Relaxed structures: ZrTiSi2

Films of ZrTiSi2 with (100) faces were cut to different thicknesses. Each has the bulk's composition, and bare surfaces. Indices refer to the conventional cell of the ordered crystal (Pmn21). The in-plane lattice was held at the bulk's, and all atoms relaxed.

ZrTiSi2 (Pmn21), relaxed in PBE (VASP):
{"group": "Pmn2_1", "cell": {"a": 3.727, "b": 6.772, "c": 5.183}, "sites": [["Si", "2a", 0, 0.2221, 0.8587], ["Si", "2a", 0, 0.6911, 0.6414], ["Ti", "2a", 0, 0.5742, 0.1265], ["Zr", "2a", 0, 0.0754, 0.3735]]}

The (100) surface of ZrTiSi2 (Pmn21), 3.7 Å film, relaxed in PBE (VASP):
8
Lattice="6.773 0 0 0 5.1833 0 0 0 14.8639" pbc="T T F"
Si 4.767 3.12 6.377
Si 1.516 4.638 6.387
Zr 0.5 1.996 6.576
Ti 3.87 0.613 6.776
Ti 2.903 3.204 8.087
Zr 6.273 4.587 8.287
Si 2.006 0.528 8.487
Si 5.257 2.047 8.477

The (100) surface of ZrTiSi2 (Pmn21), 5.6 Å film, relaxed in PBE (VASP):
12
Lattice="6.773 0 0 0 5.1833 0 0 0 16.7278" pbc="T T F"
Si 4.696 3.136 6.404
Si 1.532 4.607 6.408
Zr 0.504 2.018 6.567
Ti 3.884 0.583 6.741
Si 1.992 0.734 8.364
Si 5.313 1.904 8.364
Ti 2.883 3.214 8.364
Zr 6.257 4.561 8.364
Ti 3.884 0.583 9.987
Zr 0.504 2.018 10.16
Si 4.696 3.136 10.323
Si 1.532 4.607 10.32

The (100) surface of ZrTiSi2 (Pmn21), 7.5 Å film, relaxed in PBE (VASP):
16
Lattice="6.773 0 0 0 5.1833 0 0 0 18.5917" pbc="T T F"
Si 4.721 3.105 6.42
Si 1.577 4.625 6.432
Zr 0.538 2.013 6.596
Ti 3.917 0.574 6.738
Ti 2.906 3.244 8.328
Zr 6.283 4.545 8.301
Si 2.053 0.748 8.39
Si 5.31 1.879 8.379
Si 4.72 3.34 10.202
Si 1.463 4.471 10.212
Ti 3.867 0.653 10.264
Zr 0.49 1.953 10.29
Ti 2.856 3.165 11.854
Zr 6.235 4.605 11.996
Si 2.052 0.513 12.172
Si 5.196 2.033 12.16
